Relaxed structures: TaSe2

In TaSe2, a fraction x of the Se atoms was replaced by S. Every composition used one cell of 6 atoms with 4 of these sites, and the atoms and the lattice relaxed.

Ta2Se3S (P3m1), relaxed in PBE+D3(BJ) (VASP):
{"group": "P3m1", "cell": {"a": 3.41, "c": 12.146}, "sites": [["S", "1a", 0, 0, 0.3678], ["Se", "1a", 0, 0, 0.8648], ["Se", "1c", "2/3", "1/3", 0.1421], ["Se", "1c", "2/3", "1/3", 0.6307], ["Ta", "1b", "1/3", "2/3", 0.0035], ["Ta", "1b", "1/3", "2/3", 0.4912]]}

Ta2SeS3 (P3m1), relaxed in PBE+D3(BJ) (VASP):
{"group": "P3m1", "cell": {"a": 3.357, "c": 11.772}, "sites": [["S", "1b", "1/3", "2/3", 0.1338], ["S", "1c", "2/3", "1/3", 0.362], ["S", "1c", "2/3", "1/3", 0.8731], ["Se", "1b", "1/3", "2/3", 0.6367], ["Ta", "1a", 0, 0, 0.0035], ["Ta", "1a", 0, 0, 0.4909]]}
